Relaxed structures: Ga2TeSe

Sheets with different numbers of (100) layers were taken from layered Ga2TeSe, stacked as in the bulk. Indices refer to the conventional cell of the ordered crystal (C2/m). On the hexagonal axes of the simpler crystal in which Se and Te aren't told apart, (100) is of the type {0001}. Each sheet stands free in vacuum, and its atoms and in-plane lattice relaxed.

Ga2TeSe (C2/m), relaxed in rVV10:
{"group": "C2/m", "cell": {"a": 33.779, "b": 4.018, "c": 6.921, "beta": 100.4}, "sites": [["Ga", "4i", 0.0872, 0, 0.4173], ["Ga", "4i", 0.0877, 0.5, 0.9369], ["Ga", "4i", 0.162, 0, 0.4827], ["Ga", "4i", 0.162, 0.5, 0.0031], ["Se", "4i", 0.053, 0.5, 0.2297], ["Se", "4i", 0.1967, 0.5, 0.3578], ["Te", "4i", 0.0479, 0, 0.7267], ["Te", "4i", 0.2014, 0, 0.8601]]}

Ga2TeSe (C2/m), relaxed in r2SCAN+rVV10:
{"group": "C2/m", "cell": {"a": 33.902, "b": 3.924, "c": 6.762, "beta": 100.24}, "sites": [["Ga", "4i", 0.0881, 0, 0.4177], ["Ga", "4i", 0.0886, 0.5, 0.9376], ["Ga", "4i", 0.1611, 0, 0.4824], ["Ga", "4i", 0.1611, 0.5, 0.0029], ["Se", "4i", 0.0547, 0.5, 0.2308], ["Se", "4i", 0.1948, 0.5, 0.3572], ["Te", "4i", 0.0495, 0, 0.7273], ["Te", "4i", 0.1998, 0, 0.8597]]}

A sheet of Ga2TeSe (C2/m), 1 layer, relaxed in r2SCAN+D3(BJ):
8
Lattice="6.7588 0 0 0 3.9241 0 0 0 18.1005" pbc="T T F"
Te 4.621 0 6.529
Se 1.239 1.962 6.734
Ga 2.309 0 7.836
Ga 5.799 1.962 7.841
Ga 2.309 0 10.27
Ga 5.799 1.962 10.265
Se 1.239 1.962 11.373
Te 4.621 0 11.577

A sheet of Ga2TeSe (C2/m), 1 layer, relaxed in rVV10:
8
Lattice="6.899 0 0 0 4.0064 0 0 0 18.1005" pbc="T T F"
Te 4.718 0 6.479
Se 1.264 2.003 6.682
Ga 2.359 0 7.812
Ga 5.918 2.003 7.818
Ga 2.359 0 10.294
Ga 5.918 2.003 10.289
Se 1.264 2.003 11.424
Te 4.718 0 11.627

A sheet of Ga2TeSe (C2/m), 1 layer, relaxed in r2SCAN+rVV10:
8
Lattice="6.7516 0 0 0 3.92 0 0 0 18.1005" pbc="T T F"
Te 4.616 0 6.528
Se 1.238 1.96 6.731
Ga 2.306 0 7.836
Ga 5.793 1.96 7.841
Ga 2.306 0 10.27
Ga 5.793 1.96 10.265
Se 1.238 1.96 11.376
Te 4.616 0 11.578

A sheet of Ga2TeSe (C2/m), 2 layers, relaxed in r2SCAN+D3(BJ):
16
Lattice="6.7632 0 0 0 3.9233 0 0 0 26.4329" pbc="T T F"
Te 4.629 0 6.516
Se 1.248 1.962 6.701
Ga 2.309 0 7.811
Ga 5.818 1.962 7.818
Ga 2.306 0 10.246
Ga 5.821 1.962 10.24
Se 1.25 1.962 11.363
Te 4.624 0 11.533
Te 5.92 1.962 14.9
Se 2.531 0 15.069
Ga 4.724 0 16.192
Ga 1.475 1.962 16.187
Ga 4.727 0 18.615
Ga 1.473 1.962 18.622
Se 2.534 0 19.732
Te 5.916 1.962 19.916

A sheet of Ga2TeSe (C2/m), 2 layers, relaxed in rVV10:
16
Lattice="6.9125 0 0 0 4.0102 0 0 0 26.4329" pbc="T T F"
Te 4.73 0 6.485
Se 1.272 2.005 6.664
Ga 2.359 0 7.802
Ga 5.945 2.005 7.809
Ga 2.356 0 10.286
Ga 5.947 2.005 10.28
Se 1.276 2.005 11.436
Te 4.723 0 11.598
Te 6.054 2.005 14.835
Se 2.589 0 14.997
Ga 1.509 2.005 16.147
Ga 4.831 0 16.153
Ga 4.832 0 18.624
Ga 1.506 2.005 18.631
Se 2.592 0 19.769
Te 6.047 2.005 19.948

A sheet of Ga2TeSe (C2/m), 2 layers, relaxed in r2SCAN+rVV10:
16
Lattice="6.7591 0 0 0 3.9211 0 0 0 26.4329" pbc="T T F"
Te 4.626 0 6.514
Se 1.247 1.961 6.696
Ga 2.307 0 7.809
Ga 5.815 1.961 7.817
Ga 2.305 0 10.244
Ga 5.817 1.961 10.24
Se 1.25 1.961 11.366
Te 4.622 0 11.536
Te 5.916 1.961 14.897
Se 2.529 0 15.066
Ga 4.721 0 16.193
Ga 1.474 1.961 16.189
Ga 4.723 0 18.616
Ga 1.472 1.961 18.624
Se 2.532 0 19.737
Te 5.912 1.961 19.919

A sheet of Ga2TeSe (C2/m), 3 layers, relaxed in r2SCAN+D3(BJ):
24
Lattice="6.7626 0 0 0 3.9249 0 0 0 34.7182" pbc="T T F"
Te 4.631 0 6.537
Se 1.251 1.962 6.719
Ga 2.31 0 7.829
Ga 5.821 1.962 7.836
Ga 2.307 0 10.263
Ga 5.824 1.962 10.258
Se 1.253 1.962 11.382
Te 4.626 0 11.548
Te 5.921 1.962 14.881
Se 2.527 0 15.043
Ga 4.719 0 16.165
Ga 1.478 1.962 16.166
Ga 4.724 0 18.584
Ga 1.475 1.962 18.6
Se 2.536 0 19.709
Te 5.911 1.962 19.881
Te 1.643 1.962 23.164
Se 5.015 0 23.355
Ga 2.821 0 24.471
Ga 6.086 1.962 24.457
Ga 2.823 0 26.893
Ga 6.087 1.962 26.892
Se 5.022 0 27.998
Te 1.638 1.962 28.197

A sheet of Ga2TeSe (C2/m), 3 layers, relaxed in rVV10:
24
Lattice="6.9177 0 0 0 4.0162 0 0 0 34.7182" pbc="T T F"
Te 4.735 0 6.538
Se 1.275 2.008 6.713
Ga 2.36 0 7.849
Ga 5.952 2.008 7.857
Ga 2.357 0 10.333
Ga 5.955 2.008 10.327
Se 1.28 2.008 11.483
Te 4.728 0 11.637
Te 6.06 2.008 14.836
Se 2.587 0 14.988
Ga 4.829 0 16.14
Ga 1.513 2.008 16.14
Ga 4.834 0 18.607
Ga 1.508 2.008 18.623
Se 2.597 0 19.76
Te 6.045 2.008 19.927
Te 1.686 2.008 23.072
Se 5.131 0 23.259
Ga 2.887 0 24.403
Ga 6.23 2.008 24.389
Ga 2.888 0 26.873
Ga 6.228 2.008 26.873
Se 5.136 0 28.003
Te 1.678 2.008 28.199

A sheet of Ga2TeSe (C2/m), 3 layers, relaxed in r2SCAN+rVV10:
24
Lattice="6.7583 0 0 0 3.9228 0 0 0 34.7182" pbc="T T F"
Te 4.629 0 6.513
Se 1.251 1.961 6.693
Ga 2.309 0 7.807
Ga 5.819 1.961 7.814
Ga 2.307 0 10.242
Ga 5.821 1.961 10.237
Se 1.254 1.961 11.365
Te 4.625 0 11.532
Te 5.917 1.961 14.876
Se 2.525 0 15.04
Ga 4.716 0 16.165
Ga 1.476 1.961 16.167
Ga 4.721 0 18.587
Ga 1.473 1.961 18.603
Se 2.535 0 19.717
Te 5.907 1.961 19.89
Te 1.642 1.961 23.179
Se 5.012 0 23.37
Ga 2.819 0 24.491
Ga 6.082 1.961 24.476
Ga 2.82 0 26.913
Ga 6.082 1.961 26.912
Se 5.018 0 28.021
Te 1.636 1.961 28.219
